Relaxed structures: BaPbTiNbO6

Hydrostatic pressure was applied to BaPbTiNbO6. The atoms and the lattice relaxed at each pressure.

BaPbTiNbO6 (I4/mmm), at 1.5 GPa, relaxed in r2SCAN (VASP):
{"group": "I4/mmm", "cell": {"a": 5.682, "c": 16.073}, "sites": [["Ba", "4e", 0, 0, 0.372], ["Nb", "4c", 0, 0.5, 0], ["O", "8f", 0.25, 0.25, 0.25], ["O", "8g", 0, 0.5, 0.1257], ["O", "8h", 0.2491, 0.2491, 0.5], ["Pb", "4e", 0, 0, 0.1383], ["Ti", "4d", 0, 0.5, 0.25]]}

BaPbTiNbO6 (I4/mmm), at 1.5 GPa, relaxed in PBEsol (VASP):
{"group": "I4/mmm", "cell": {"a": 5.649, "c": 15.976}, "sites": [["Ba", "4e", 0, 0, 0.3718], ["Nb", "4c", 0, 0.5, 0], ["O", "8f", 0.25, 0.25, 0.25], ["O", "8g", 0, 0.5, 0.1258], ["O", "8h", 0.2489, 0.2489, 0.5], ["Pb", "4e", 0, 0, 0.1383], ["Ti", "4d", 0, 0.5, 0.25]]}

BaPbTiNbO6 (I4/mmm), at 3 GPa, relaxed in r2SCAN (VASP):
{"group": "I4/mmm", "cell": {"a": 5.668, "c": 16.029}, "sites": [["Ba", "4e", 0, 0, 0.3719], ["Nb", "4c", 0, 0.5, 0], ["O", "8f", 0.25, 0.25, 0.25], ["O", "8g", 0, 0.5, 0.1258], ["O", "8h", 0.2492, 0.2492, 0.5], ["Pb", "4e", 0, 0, 0.138], ["Ti", "4d", 0, 0.5, 0.25]]}

BaPbTiNbO6 (I4/mmm), at 3 GPa, relaxed in PBEsol (VASP):
{"group": "I4/mmm", "cell": {"a": 5.635, "c": 15.933}, "sites": [["Ba", "4e", 0, 0, 0.3718], ["Nb", "4c", 0, 0.5, 0], ["O", "8f", 0.25, 0.25, 0.25], ["O", "8g", 0, 0.5, 0.1259], ["O", "8h", 0.249, 0.249, 0.5], ["Pb", "4e", 0, 0, 0.1379], ["Ti", "4d", 0, 0.5, 0.25]]}

BaPbTiNbO6 (I4/mmm), at 4.5 GPa, relaxed in r2SCAN (VASP):
{"group": "I4/mmm", "cell": {"a": 5.654, "c": 15.988}, "sites": [["Ba", "4e", 0, 0, 0.3719], ["Nb", "4c", 0, 0.5, 0], ["O", "8f", 0.25, 0.25, 0.25], ["O", "8g", 0, 0.5, 0.1258], ["O", "8h", 0.2493, 0.2493, 0.5], ["Pb", "4e", 0, 0, 0.1377], ["Ti", "4d", 0, 0.5, 0.25]]}

BaPbTiNbO6 (I4/mmm), at 4.5 GPa, relaxed in PBEsol (VASP):
{"group": "I4/mmm", "cell": {"a": 5.621, "c": 15.892}, "sites": [["Ba", "4e", 0, 0, 0.3717], ["Nb", "4c", 0, 0.5, 0], ["O", "8f", 0.25, 0.25, 0.25], ["O", "8g", 0, 0.5, 0.1259], ["O", "8h", 0.2491, 0.2491, 0.5], ["Pb", "4e", 0, 0, 0.1377], ["Ti", "4d", 0, 0.5, 0.25]]}
